Relaxed structures from a DFT study of K on W's site in WS2 (P63/mmc)

They can include metastable forms and reference structures, such as a clean host or a free molecule. Learned potentials proposed many of the starting structures, and made any amorphous part.

A periodic cell (KS36W17, charge -3), relaxed in r2SCAN+rVV10:
54
Lattice="9.5115 0 0 4.7557 8.2372 0 0 0 12.4942" pbc="T T T"
S 1.799 0.791 1.486
S 7.697 0.785 1.479
S 4.747 0.909 1.541
S 9.509 3.91 1.49
S 7.959 6.424 1.53
S 11.079 6.407 1.536
S 3.17 3.664 1.586
S 6.369 3.656 1.586
S 4.761 6.442 1.589
W 3.217 1.793 3.118
W 6.271 1.788 3.12
K 9.492 1.815 3.12
W 4.767 4.586 3.119
W 11.084 4.642 3.12
W 7.946 4.674 3.12
W 6.438 7.288 3.118
W 9.508 7.317 3.119
W 12.602 7.281 3.119
S 4.747 0.906 4.698
S 3.17 3.663 4.653
S 6.368 3.655 4.652
S 4.763 6.442 4.651
S 7.958 6.426 4.709
S 11.081 6.406 4.702
S 1.8 0.788 4.75
S 7.699 0.783 4.759
S 9.51 3.907 4.75
S 3.17 1.831 7.803
S 6.341 1.829 7.803
S 9.511 1.83 7.805
S 4.755 4.577 7.804
S 7.926 4.577 7.803
S 11.095 4.576 7.801
S 6.341 7.322 7.804
S 9.511 7.323 7.805
S 12.679 7.323 7.803
W 1.592 0.918 9.369
W 4.759 0.924 9.368
W 7.929 0.918 9.368
W 3.174 3.664 9.368
W 6.346 3.665 9.368
W 9.516 3.668 9.367
W 4.76 6.412 9.368
W 7.928 6.409 9.368
W 11.104 6.407 9.368
S 3.169 1.828 10.935
S 6.341 1.828 10.933
S 9.511 1.831 10.931
S 4.756 4.576 10.932
S 7.926 4.576 10.932
S 11.097 4.575 10.933
S 6.341 7.322 10.933
S 9.512 7.321 10.931
S 12.681 7.322 10.933

A periodic cell (KS36W17, charge -3, atomic moments summing to 1.6 μB), relaxed in r2SCAN+rVV10:
54
Lattice="9.5115 0 0 4.7557 8.2372 0 0 0 12.4942" pbc="T T T"
S 1.818 0.78 1.466
S 7.732 0.806 1.477
S 4.772 0.891 1.513
S 9.511 3.942 1.464
S 7.949 6.426 1.537
S 11.084 6.443 1.518
S 3.123 3.634 1.603
S 6.358 3.654 1.591
S 4.757 6.421 1.591
W 3.255 1.736 3.121
W 6.268 1.777 3.118
K 9.536 1.85 3.119
W 4.741 4.565 3.12
W 7.927 4.669 3.12
W 11.058 4.697 3.119
W 6.412 7.276 3.121
W 9.52 7.331 3.12
W 12.608 7.284 3.122
S 3.122 3.635 4.637
S 6.359 3.654 4.646
S 4.775 0.889 4.728
S 4.757 6.42 4.652
S 7.95 6.425 4.703
S 11.084 6.438 4.721
S 1.819 0.78 4.775
S 7.734 0.803 4.763
S 9.51 3.941 4.776
S 3.17 1.829 7.804
S 6.34 1.827 7.803
S 9.511 1.831 7.803
S 4.755 4.576 7.802
S 7.923 4.574 7.804
S 11.095 4.576 7.802
S 6.338 7.321 7.805
S 9.509 7.323 7.804
S 12.68 7.326 7.8
W 1.59 0.919 9.367
W 4.76 0.92 9.368
W 7.931 0.92 9.367
W 3.176 3.665 9.367
W 6.343 3.661 9.367
W 9.516 3.666 9.367
W 4.756 6.41 9.367
W 7.928 6.41 9.367
W 11.102 6.411 9.366
S 3.169 1.828 10.933
S 6.342 1.826 10.935
S 9.511 1.83 10.932
S 4.756 4.575 10.933
S 7.923 4.574 10.928
S 11.096 4.576 10.93
S 6.338 7.321 10.931
S 9.511 7.319 10.931
S 12.68 7.323 10.931

A periodic cell (KS36W17, charge -1), relaxed in r2SCAN+rVV10:
54
Lattice="9.5115 0 0 4.7557 8.2372 0 0 0 12.4942" pbc="T T T"
S 1.906 0.699 1.441
S 9.488 4.062 1.435
S 7.675 0.769 1.46
S 4.769 0.887 1.554
S 3.064 3.599 1.645
S 6.343 3.648 1.605
S 4.746 6.401 1.6
S 7.968 6.436 1.554
S 11.077 6.441 1.556
K 9.578 1.88 2.871
W 6.283 1.771 3.139
W 4.72 4.548 3.145
W 7.907 4.69 3.118
W 6.42 7.247 3.115
W 12.614 7.296 3.134
W 3.254 1.7 3.172
W 11.029 4.715 3.167
W 9.525 7.333 3.159
S 1.766 0.8 4.731
S 7.831 0.858 4.688
S 3.094 3.62 4.674
S 6.357 3.654 4.664
S 9.506 3.89 4.739
S 4.756 6.414 4.665
S 7.941 6.418 4.747
S 4.796 0.892 4.766
S 11.101 6.455 4.757
S 3.168 1.828 7.81
S 6.342 1.829 7.81
S 9.511 1.831 7.812
S 4.753 4.575 7.806
S 7.924 4.574 7.812
S 11.093 4.576 7.81
S 6.338 7.323 7.813
S 9.51 7.323 7.811
S 12.68 7.325 7.81
W 1.588 0.918 9.376
W 4.759 0.92 9.371
W 7.93 0.919 9.375
W 3.173 3.664 9.368
W 6.341 3.663 9.37
W 9.514 3.666 9.374
W 4.757 6.408 9.368
W 7.927 6.409 9.37
W 11.101 6.41 9.37
S 3.172 1.831 10.931
S 6.338 1.831 10.932
S 9.51 1.831 10.94
S 4.752 4.574 10.932
S 7.919 4.576 10.929
S 11.1 4.577 10.93
S 6.337 7.316 10.93
S 9.511 7.321 10.931
S 12.681 7.319 10.931

A periodic cell (KS36W17, charge -1, atomic moments summing to 1.7 μB), relaxed in r2SCAN+rVV10:
54
Lattice="9.5115 0 0 4.7557 8.2372 0 0 0 12.4942" pbc="T T T"
S 1.807 0.779 1.485
S 7.71 0.79 1.484
S 4.756 0.898 1.539
S 9.504 3.929 1.487
S 7.956 6.426 1.523
S 11.078 6.419 1.535
S 3.158 3.656 1.588
S 6.37 3.65 1.589
S 4.758 6.441 1.588
W 3.221 1.773 3.118
W 6.278 1.772 3.12
K 9.511 1.832 3.133
W 4.76 4.579 3.119
W 7.945 4.676 3.121
W 11.071 4.652 3.119
W 6.437 7.288 3.117
W 9.509 7.32 3.118
W 12.596 7.295 3.117
S 3.158 3.655 4.649
S 4.759 6.441 4.647
S 4.755 0.896 4.698
S 6.369 3.65 4.65
S 7.957 6.427 4.713
S 11.079 6.419 4.7
S 1.817 0.772 4.757
S 7.701 0.784 4.76
S 9.505 3.937 4.759
S 3.17 1.829 7.809
S 6.339 1.829 7.808
S 9.511 1.829 7.807
S 4.755 4.575 7.808
S 7.924 4.575 7.808
S 11.096 4.575 7.807
S 6.34 7.321 7.809
S 9.51 7.322 7.81
S 12.68 7.322 7.807
W 1.591 0.919 9.368
W 4.76 0.921 9.368
W 7.931 0.92 9.367
W 3.175 3.665 9.368
W 6.345 3.665 9.368
W 9.516 3.666 9.366
W 4.76 6.411 9.367
W 7.929 6.41 9.368
W 11.103 6.41 9.367
S 3.169 1.829 10.929
S 6.34 1.829 10.928
S 9.51 1.831 10.928
S 4.755 4.575 10.928
S 7.925 4.575 10.925
S 11.096 4.576 10.926
S 6.34 7.321 10.928
S 9.511 7.32 10.926
S 12.68 7.322 10.927

A periodic cell (KS36W17, charge +1), relaxed in r2SCAN+rVV10:
54
Lattice="9.5115 0 0 4.7557 8.2372 0 0 0 12.4942" pbc="T T T"
S 1.967 0.657 1.407
S 7.565 0.69 1.405
S 9.486 4.137 1.408
S 4.762 0.887 1.594
S 3.113 3.618 1.643
S 6.365 3.63 1.63
S 4.749 6.416 1.613
S 7.977 6.433 1.585
S 11.061 6.415 1.59
K 9.536 1.86 2.599
W 7.94 4.68 3.146
W 6.428 7.28 3.128
W 12.594 7.297 3.137
W 3.229 1.743 3.191
W 6.279 1.755 3.182
W 4.744 4.561 3.166
W 11.056 4.674 3.185
W 9.517 7.328 3.187
S 1.667 0.856 4.676
S 7.882 0.891 4.659
S 3.135 3.644 4.703
S 6.371 3.648 4.691
S 9.504 3.78 4.685
S 4.754 6.432 4.678
S 4.769 0.902 4.782
S 7.928 6.422 4.77
S 11.106 6.441 4.769
S 3.168 1.823 7.792
S 6.343 1.822 7.791
S 9.511 1.829 7.797
S 4.754 4.573 7.783
S 7.932 4.572 7.787
S 11.089 4.57 7.787
S 6.341 7.325 7.79
S 9.508 7.321 7.793
S 12.681 7.326 7.788
W 4.761 0.919 9.347
W 3.175 3.665 9.339
W 6.345 3.664 9.337
W 4.759 6.41 9.34
W 7.929 6.408 9.343
W 11.101 6.408 9.342
W 1.589 0.918 9.353
W 7.932 0.918 9.352
W 9.515 3.665 9.352
S 3.172 1.833 10.905
S 6.339 1.834 10.903
S 9.51 1.831 10.918
S 4.754 4.575 10.899
S 7.917 4.577 10.9
S 11.102 4.578 10.9
S 6.338 7.314 10.902
S 9.511 7.316 10.904
S 12.681 7.314 10.9

A periodic cell (KS36W17, charge -2, atomic moments summing to 0.8 μB), relaxed in r2SCAN+rVV10:
54
Lattice="9.5115 0 0 4.7557 8.2372 0 0 0 12.4942" pbc="T T T"
S 1.822 0.77 1.478
S 7.721 0.799 1.495
S 4.764 0.897 1.528
S 9.504 3.951 1.48
S 7.958 6.428 1.525
S 11.082 6.43 1.53
S 3.131 3.64 1.598
S 6.363 3.653 1.59
S 4.757 6.426 1.587
W 3.237 1.746 3.12
W 6.276 1.779 3.12
K 9.532 1.847 3.119
W 4.747 4.57 3.12
W 7.926 4.685 3.122
W 11.058 4.679 3.12
W 6.426 7.267 3.117
W 9.513 7.325 3.12
W 12.61 7.288 3.119
S 3.131 3.64 4.641
S 7.723 0.797 4.745
S 4.765 0.895 4.713
S 6.361 3.652 4.651
S 4.758 6.427 4.651
S 7.956 6.43 4.715
S 11.084 6.428 4.71
S 1.824 0.769 4.758
S 9.503 3.948 4.763
S 3.17 1.829 7.806
S 6.34 1.829 7.806
S 9.511 1.829 7.805
S 4.754 4.575 7.806
S 7.924 4.575 7.806
S 11.095 4.576 7.804
S 6.339 7.321 7.807
S 9.51 7.323 7.807
S 12.68 7.323 7.805
W 1.591 0.919 9.368
W 4.759 0.921 9.368
W 7.93 0.919 9.368
W 3.174 3.664 9.368
W 6.344 3.664 9.368
W 9.516 3.667 9.367
W 4.759 6.41 9.367
W 7.928 6.41 9.367
W 11.102 6.409 9.367
S 3.169 1.828 10.931
S 6.34 1.827 10.931
S 9.51 1.831 10.93
S 4.754 4.574 10.929
S 7.925 4.575 10.927
S 11.096 4.576 10.929
S 6.339 7.32 10.93
S 9.511 7.32 10.928
S 12.68 7.321 10.929

A periodic cell (KS36W17, charge -2, atomic moments summing to 2.4 μB), relaxed in r2SCAN+rVV10:
54
Lattice="9.5115 0 0 4.7557 8.2372 0 0 0 12.4942" pbc="T T T"
S 1.805 0.787 1.466
S 7.72 0.798 1.464
S 4.763 0.894 1.532
S 9.509 3.924 1.467
S 7.95 6.425 1.536
S 11.081 6.43 1.532
S 3.149 3.651 1.591
S 6.364 3.652 1.59
S 4.758 6.434 1.592
W 3.231 1.765 3.12
W 6.275 1.772 3.119
K 9.515 1.835 3.12
W 4.753 4.574 3.12
W 7.944 4.661 3.12
W 11.07 4.662 3.119
W 6.423 7.295 3.12
W 9.514 7.325 3.12
W 12.599 7.294 3.121
S 3.149 3.65 4.649
S 6.364 3.651 4.649
S 4.758 6.434 4.649
S 4.765 0.892 4.708
S 7.95 6.423 4.705
S 11.081 6.427 4.708
S 1.806 0.786 4.773
S 7.721 0.796 4.776
S 9.509 3.923 4.773
S 3.17 1.829 7.806
S 6.34 1.829 7.806
S 9.511 1.83 7.804
S 4.755 4.576 7.804
S 7.924 4.575 7.806
S 11.096 4.576 7.805
S 6.339 7.322 7.807
S 9.509 7.322 7.808
S 12.681 7.324 7.804
W 1.59 0.92 9.368
W 4.761 0.92 9.368
W 7.931 0.92 9.367
W 3.176 3.665 9.367
W 6.344 3.664 9.367
W 9.516 3.666 9.367
W 4.759 6.41 9.367
W 7.928 6.41 9.367
W 11.102 6.411 9.366
S 3.169 1.829 10.931
S 6.342 1.828 10.931
S 9.511 1.83 10.93
S 4.755 4.575 10.93
S 7.925 4.574 10.927
S 11.096 4.576 10.928
S 6.339 7.321 10.929
S 9.51 7.32 10.927
S 12.681 7.322 10.928

A periodic cell (KS36W17, atomic moments summing to 0.8 μB), relaxed in r2SCAN+rVV10:
54
Lattice="9.5115 0 0 4.7557 8.2372 0 0 0 12.4942" pbc="T T T"
S 1.964 0.662 1.407
S 7.583 0.706 1.41
S 9.486 4.135 1.406
S 4.762 0.886 1.584
S 3.092 3.613 1.641
S 6.357 3.638 1.617
S 4.746 6.406 1.608
S 7.973 6.439 1.574
S 11.069 6.428 1.584
K 9.549 1.867 2.627
W 7.929 4.684 3.13
W 6.422 7.268 3.12
W 12.606 7.297 3.142
W 3.234 1.727 3.185
W 6.285 1.761 3.159
W 4.734 4.551 3.159
W 11.046 4.685 3.179
W 9.518 7.328 3.18
S 1.684 0.848 4.678
S 7.887 0.89 4.651
S 3.12 3.633 4.696
S 6.369 3.649 4.679
S 9.503 3.802 4.691
S 4.757 6.421 4.675
S 4.782 0.899 4.774
S 7.93 6.418 4.764
S 11.104 6.442 4.768
S 3.167 1.825 7.793
S 6.343 1.825 7.792
S 9.511 1.829 7.799
S 4.754 4.573 7.786
S 7.929 4.572 7.791
S 11.091 4.572 7.79
S 6.34 7.325 7.793
S 9.51 7.321 7.793
S 12.681 7.325 7.791
W 3.175 3.663 9.345
W 6.343 3.663 9.345
W 4.758 6.407 9.345
W 7.929 6.408 9.348
W 11.101 6.409 9.348
W 1.588 0.918 9.358
W 4.76 0.918 9.35
W 7.931 0.918 9.357
W 9.515 3.665 9.356
S 3.174 1.833 10.909
S 6.337 1.832 10.909
S 9.51 1.83 10.923
S 4.754 4.574 10.908
S 7.917 4.577 10.906
S 11.102 4.577 10.907
S 6.338 7.313 10.908
S 9.511 7.318 10.91
S 12.682 7.314 10.907

A periodic cell (KS36W17, charge -5), relaxed in r2SCAN+rVV10:
54
Lattice="9.5115 0 0 4.7557 8.2372 0 0 0 12.4942" pbc="T T T"
S 1.793 0.8 1.505
S 7.756 0.801 1.482
S 4.778 0.892 1.526
S 9.53 3.872 1.498
S 7.963 6.414 1.546
S 11.102 6.419 1.532
S 3.175 3.644 1.6
S 6.377 3.647 1.592
S 4.78 6.424 1.605
W 3.26 1.76 3.13
W 6.28 1.775 3.124
W 4.775 4.568 3.129
W 7.958 4.651 3.125
W 11.095 4.658 3.126
W 6.437 7.28 3.138
W 9.532 7.318 3.127
W 12.621 7.267 3.136
K 9.515 1.811 3.196
S 4.782 0.889 4.725
S 3.171 3.646 4.657
S 6.383 3.646 4.655
S 4.776 6.415 4.668
S 7.969 6.412 4.709
S 11.097 6.412 4.72
S 1.835 0.777 4.8
S 7.716 0.769 4.811
S 9.536 3.92 4.788
S 3.178 1.832 7.806
S 6.338 1.819 7.791
S 9.514 1.83 7.794
S 4.765 4.58 7.792
S 7.917 4.578 7.813
S 11.093 4.579 7.803
S 6.325 7.322 7.802
S 9.516 7.323 7.791
S 12.68 7.333 7.792
W 1.588 0.918 9.366
W 4.77 0.901 9.37
W 7.931 0.925 9.369
W 6.334 3.64 9.368
W 3.184 3.677 9.37
W 9.517 3.655 9.37
W 4.748 6.407 9.37
W 7.931 6.431 9.369
W 11.096 6.418 9.368
S 3.175 1.832 10.936
S 9.516 1.827 10.941
S 4.768 4.578 10.947
S 7.917 4.576 10.923
S 11.091 4.581 10.932
S 6.327 7.324 10.937
S 9.516 7.322 10.949
S 12.679 7.33 10.94
S 6.343 1.818 10.953

A periodic cell (KS36W17, charge -4, atomic moments summing to 0.8 μB), relaxed in r2SCAN+rVV10:
54
Lattice="9.5115 0 0 4.7557 8.2372 0 0 0 12.4942" pbc="T T T"
S 1.797 0.8 1.486
S 7.732 0.8 1.478
S 4.765 0.904 1.526
S 9.523 3.891 1.489
S 7.964 6.422 1.531
S 11.094 6.416 1.527
S 3.174 3.658 1.587
S 6.375 3.655 1.583
S 4.773 6.435 1.591
W 3.242 1.78 3.119
W 6.278 1.784 3.116
W 4.774 4.581 3.119
W 7.955 4.665 3.117
W 11.093 4.653 3.118
W 6.439 7.287 3.122
W 9.521 7.32 3.116
W 12.614 7.277 3.122
K 9.508 1.815 3.156
S 3.174 3.657 4.649
S 6.378 3.653 4.647
S 4.769 0.899 4.705
S 4.773 6.432 4.653
S 7.967 6.421 4.702
S 11.092 6.413 4.706
S 1.824 0.785 4.772
S 7.709 0.781 4.781
S 9.524 3.916 4.766
S 3.173 1.829 7.801
S 6.34 1.825 7.797
S 9.512 1.83 7.8
S 4.759 4.578 7.796
S 7.923 4.575 7.803
S 11.096 4.576 7.8
S 6.335 7.319 7.802
S 9.512 7.322 7.799
S 12.679 7.326 7.795
W 1.592 0.916 9.366
W 4.761 0.917 9.367
W 7.93 0.919 9.366
W 3.179 3.666 9.367
W 6.342 3.656 9.366
W 9.517 3.665 9.367
W 4.754 6.41 9.367
W 7.929 6.413 9.367
W 11.102 6.41 9.366
S 3.171 1.828 10.935
S 6.343 1.823 10.939
S 9.513 1.829 10.932
S 4.761 4.576 10.938
S 7.922 4.574 10.928
S 11.096 4.577 10.931
S 6.337 7.321 10.933
S 9.513 7.321 10.936
S 12.679 7.324 10.935

A periodic cell (KS76W37, atomic moments summing to 0.9 μB), relaxed in r2SCAN+rVV10:
114
Lattice="-11.0967 -8.2372 0 -12.6819 5.4914 0 -6.341 0 -12.4942" pbc="T T T"
S -17.454 -4.047 -11.081
S -28.094 -2.095 -11.084
S -8.321 0.681 -11.078
S -23.714 -4.603 -10.894
S -20.547 -4.596 -10.894
S -14.375 -4.633 -10.859
S -25.21 -1.891 -10.906
S -12.739 -1.882 -10.89
S -9.637 -1.929 -10.908
S -22.152 -1.834 -10.884
S -15.836 -1.667 -10.899
S -19.06 -1.648 -10.907
S -23.824 0.879 -10.885
S -14.264 0.916 -10.877
S -11.231 0.855 -10.909
S -20.639 0.963 -10.888
S -17.451 0.985 -10.889
S -15.721 3.56 -10.906
S -19.021 3.716 -10.902
K -17.399 -6.375 -9.843
W -19.015 -3.476 -9.383
W -8.067 -0.972 -9.385
W -9.624 1.727 -9.378
W -17.292 4.5 -9.388
W -14.127 -6.547 -9.349
W -25.275 -3.703 -9.322
W -22.143 -3.678 -9.332
W -12.737 -3.706 -9.324
W -15.905 -3.468 -9.348
W -11.175 -0.965 -9.328
W -23.73 -0.935 -9.314
W -14.259 -0.889 -9.305
W -20.62 -0.847 -9.313
W -17.45 -0.814 -9.32
W -22.251 1.8 -9.317
W -15.832 1.818 -9.306
W -12.697 1.821 -9.31
W -19.045 1.886 -9.334
S -8.054 0.839 -7.871
S -15.677 -7.412 -7.838
S -20.519 -4.614 -7.842
S -14.372 -4.636 -7.832
S -11.144 -4.601 -7.75
S -17.442 -4.367 -7.835
S -22.152 -1.85 -7.752
S -9.581 -1.874 -7.766
S -19.037 -1.728 -7.756
S -6.339 -1.736 -7.843
S -11.156 0.869 -7.758
S -20.624 0.973 -7.751
S -15.782 3.629 -7.753
S -25.261 -1.882 -7.745
S -12.72 -1.889 -7.746
S -15.859 -1.719 -7.742
S -14.26 0.92 -7.73
S -17.471 0.989 -7.746
S -12.608 3.647 -7.746
S -17.436 -6.405 -4.682
S -14.262 -6.408 -4.673
S -11.095 -6.405 -4.656
S -22.191 -3.655 -4.668
S -19.023 -3.657 -4.676
S -15.852 -3.657 -4.677
S -12.679 -3.662 -4.668
S -9.515 -3.661 -4.667
S -20.611 -0.914 -4.667
S -17.437 -0.912 -4.67
S -14.266 -0.913 -4.67
S -11.096 -0.914 -4.67
S -7.926 -0.914 -4.676
S -4.753 -0.914 -4.674
S -19.022 1.835 -4.672
S -15.852 1.832 -4.669
S -12.682 1.832 -4.671
S -9.512 1.831 -4.677
S -14.266 4.581 -4.667
W -12.682 -7.32 -3.1
W -20.605 -4.575 -3.114
W -17.437 -4.574 -3.118
W -14.269 -4.574 -3.115
W -11.096 -4.573 -3.099
W -7.924 -4.572 -3.112
W -22.191 -1.829 -3.099
W -19.021 -1.828 -3.112
W -15.851 -1.829 -3.111
W -12.682 -1.828 -3.11
W -9.509 -1.827 -3.111
W -6.34 -1.826 -3.112
W -17.437 0.919 -3.11
W -14.267 0.917 -3.109
W -11.095 0.917 -3.111
W -7.924 0.918 -3.118
W -4.756 0.918 -3.116
W -15.852 3.663 -3.11
W -12.68 3.662 -3.112
S -14.275 -6.401 -1.551
S -19.02 -3.661 -1.552
S -15.854 -3.661 -1.552
S -17.436 -0.914 -1.55
S -7.924 -0.91 -1.553
S -4.756 -0.911 -1.55
S -9.508 1.83 -1.554
S -6.342 1.833 -1.557
S -11.096 -6.405 -1.531
S -22.19 -3.668 -1.55
S -12.691 -3.657 -1.549
S -9.503 -3.655 -1.549
S -6.341 -3.657 -1.549
S -20.599 -0.908 -1.549
S -14.268 -0.913 -1.549
S -11.095 -0.913 -1.549
S -15.853 1.832 -1.549
S -12.68 1.832 -1.549
S -14.265 4.57 -1.548

A periodic cell (KS76W37, charge -3), relaxed in r2SCAN+rVV10:
114
Lattice="-11.0967 -8.2372 0 -12.6819 5.4914 0 -6.341 0 -12.4942" pbc="T T T"
S -17.436 -4.254 -10.98
S -28.259 -1.979 -10.984
S -8.199 0.753 -10.981
S -23.714 -4.593 -10.941
S -20.542 -4.604 -10.894
S -14.317 -4.609 -10.895
S -25.249 -1.874 -10.942
S -12.728 -1.869 -10.94
S -9.609 -1.901 -10.946
S -22.142 -1.838 -10.936
S -19.036 -1.702 -10.944
S -15.845 -1.716 -10.945
S -23.808 0.881 -10.935
S -14.264 0.919 -10.948
S -11.195 0.867 -10.942
S -20.621 0.966 -10.936
S -17.446 0.982 -10.94
S -15.756 3.607 -10.943
S -19.022 3.729 -10.895
W -14.14 -6.488 -9.371
K -17.436 -6.405 -9.371
W -25.281 -3.696 -9.371
W -22.137 -3.675 -9.371
W -12.717 -3.694 -9.371
W -19.004 -3.5 -9.371
W -15.859 -3.509 -9.371
W -11.168 -0.963 -9.371
W -8.064 -0.986 -9.371
W -23.722 -0.945 -9.371
W -14.269 -0.88 -9.371
W -20.605 -0.849 -9.371
W -17.44 -0.824 -9.371
W -9.628 1.744 -9.371
W -22.247 1.806 -9.371
W -15.819 1.821 -9.372
W -12.705 1.817 -9.371
W -19.03 1.887 -9.372
W -17.301 4.521 -9.372
S -15.577 -7.471 -7.759
S -20.542 -4.603 -7.849
S -14.316 -4.609 -7.847
S -11.125 -4.61 -7.807
S -17.435 -4.254 -7.762
S -25.249 -1.874 -7.801
S -12.727 -1.868 -7.802
S -9.608 -1.902 -7.797
S -22.142 -1.838 -7.806
S -19.036 -1.702 -7.799
S -15.845 -1.715 -7.797
S -8.198 0.754 -7.762
S -14.264 0.919 -7.795
S -11.194 0.867 -7.8
S -20.62 0.966 -7.807
S -17.446 0.982 -7.803
S -15.756 3.607 -7.801
S -12.617 3.645 -7.802
S -19.021 3.729 -7.849
S -17.437 -6.406 -4.7
S -14.261 -6.407 -4.688
S -11.095 -6.406 -4.675
S -22.193 -3.657 -4.683
S -19.026 -3.658 -4.691
S -15.848 -3.66 -4.691
S -12.679 -3.663 -4.683
S -9.514 -3.664 -4.681
S -20.611 -0.915 -4.681
S -17.438 -0.916 -4.689
S -14.265 -0.915 -4.686
S -11.096 -0.916 -4.687
S -7.927 -0.919 -4.692
S -4.754 -0.918 -4.691
S -19.024 1.831 -4.687
S -15.852 1.83 -4.686
S -12.682 1.833 -4.685
S -9.515 1.833 -4.692
S -14.267 4.58 -4.684
W -12.683 -7.322 -3.115
W -20.608 -4.575 -3.124
W -17.437 -4.575 -3.133
W -14.267 -4.577 -3.124
W -11.097 -4.576 -3.113
W -7.926 -4.576 -3.122
W -22.192 -1.83 -3.113
W -19.023 -1.83 -3.124
W -15.852 -1.831 -3.126
W -12.682 -1.831 -3.123
W -9.511 -1.83 -3.124
W -6.34 -1.83 -3.125
W -17.438 0.915 -3.126
W -14.267 0.916 -3.124
W -11.097 0.916 -3.125
W -7.926 0.915 -3.135
W -4.754 0.916 -3.132
W -15.852 3.661 -3.124
W -12.681 3.663 -3.123
S -14.272 -6.407 -1.56
S -22.191 -3.664 -1.556
S -19.02 -3.662 -1.564
S -15.853 -3.662 -1.564
S -12.685 -3.659 -1.556
S -9.508 -3.658 -1.556
S -6.34 -3.66 -1.561
S -20.603 -0.914 -1.555
S -17.436 -0.915 -1.564
S -14.268 -0.915 -1.563
S -11.095 -0.915 -1.561
S -7.925 -0.911 -1.567
S -4.755 -0.912 -1.564
S -15.853 1.83 -1.563
S -12.681 1.832 -1.561
S -9.508 1.829 -1.567
S -6.341 1.831 -1.573
S -14.268 4.573 -1.557
S -11.097 -6.407 -1.547

A periodic cell (KS76W37, charge -1), relaxed in r2SCAN+rVV10:
114
Lattice="-11.0967 -8.2372 0 -12.6819 5.4914 0 -6.341 0 -12.4942" pbc="T T T"
S -28.153 -2.057 -11.051
S -17.452 -4.128 -11.049
S -8.218 0.746 -11.029
S -23.716 -4.603 -10.927
S -20.561 -4.586 -10.91
S -14.383 -4.64 -10.864
S -25.217 -1.891 -10.93
S -12.732 -1.882 -10.922
S -9.612 -1.905 -10.929
S -22.148 -1.831 -10.915
S -19.049 -1.674 -10.929
S -15.841 -1.678 -10.932
S -23.827 0.887 -10.917
S -14.258 0.916 -10.918
S -11.197 0.863 -10.933
S -20.635 0.963 -10.923
S -17.45 0.984 -10.922
S -15.737 3.577 -10.928
S -19.02 3.708 -10.911
K -17.363 -6.361 -9.613
W -14.12 -6.556 -9.357
W -25.272 -3.705 -9.351
W -22.147 -3.676 -9.359
W -12.737 -3.701 -9.352
W -19.037 -3.493 -9.389
W -15.913 -3.457 -9.356
W -11.167 -0.962 -9.357
W -8.044 -0.957 -9.386
W -17.442 -0.813 -9.35
W -22.249 1.803 -9.352
W -9.605 1.752 -9.386
W -19.045 1.882 -9.359
W -17.309 4.491 -9.389
W -23.724 -0.933 -9.348
W -14.258 -0.888 -9.344
W -20.613 -0.843 -9.349
W -15.825 1.814 -9.344
W -12.693 1.819 -9.348
S -15.606 -7.453 -7.793
S -20.542 -4.598 -7.846
S -14.371 -4.635 -7.849
S -11.143 -4.598 -7.784
S -17.438 -4.292 -7.794
S -25.235 -1.888 -7.772
S -12.72 -1.882 -7.779
S -9.584 -1.88 -7.796
S -22.146 -1.841 -7.787
S -19.038 -1.719 -7.786
S -15.851 -1.695 -7.765
S -8.086 0.823 -7.838
S -14.254 0.919 -7.769
S -11.158 0.871 -7.789
S -20.629 0.969 -7.783
S -17.462 0.987 -7.778
S -15.77 3.614 -7.784
S -12.612 3.639 -7.777
S -19.021 3.732 -7.846
S -17.435 -6.405 -4.695
S -14.259 -6.407 -4.684
S -11.094 -6.405 -4.669
S -22.191 -3.656 -4.68
S -19.024 -3.657 -4.687
S -15.849 -3.657 -4.688
S -12.679 -3.662 -4.68
S -9.514 -3.661 -4.679
S -20.61 -0.914 -4.679
S -17.437 -0.913 -4.682
S -14.265 -0.913 -4.681
S -11.096 -0.914 -4.684
S -7.925 -0.916 -4.689
S -4.753 -0.916 -4.685
S -19.023 1.833 -4.684
S -15.851 1.832 -4.681
S -12.681 1.833 -4.682
S -9.512 1.833 -4.689
S -14.265 4.581 -4.678
W -12.681 -7.32 -3.111
W -20.606 -4.576 -3.123
W -17.436 -4.574 -3.13
W -14.267 -4.575 -3.123
W -11.096 -4.573 -3.111
W -7.925 -4.573 -3.121
W -22.19 -1.83 -3.111
W -19.021 -1.829 -3.122
W -15.851 -1.829 -3.122
W -12.681 -1.829 -3.121
W -9.509 -1.828 -3.123
W -6.34 -1.828 -3.123
W -17.438 0.918 -3.121
W -14.266 0.917 -3.12
W -11.095 0.917 -3.123
W -7.924 0.917 -3.131
W -4.754 0.917 -3.128
W -15.851 3.663 -3.12
W -12.68 3.662 -3.121
S -14.273 -6.403 -1.56
S -22.19 -3.667 -1.558
S -19.019 -3.661 -1.563
S -15.853 -3.661 -1.563
S -12.688 -3.657 -1.558
S -9.505 -3.655 -1.558
S -6.341 -3.658 -1.559
S -20.6 -0.91 -1.557
S -17.436 -0.914 -1.56
S -14.267 -0.913 -1.56
S -11.095 -0.913 -1.56
S -7.924 -0.91 -1.564
S -4.755 -0.911 -1.562
S -15.853 1.832 -1.559
S -12.68 1.832 -1.559
S -9.507 1.83 -1.565
S -6.34 1.833 -1.569
S -14.266 4.573 -1.556
S -11.095 -6.405 -1.544
